Relaxed structures: Te

The crystal structure of Te was changed from P3221 to Pmc21, C2/m or R-3m. The composition was held, and the atoms and the lattice relaxed within each structure's symmetry.

Te (Pmma), relaxed in PBEsol (VASP):
{"group": "Pmma", "cell": {"a": 9.322, "b": 3.123, "c": 4.289}, "sites": [["Te", "2b", 0, 0.5, 0], ["Te", "2f", 0.25, 0.5, 0.4769]]}
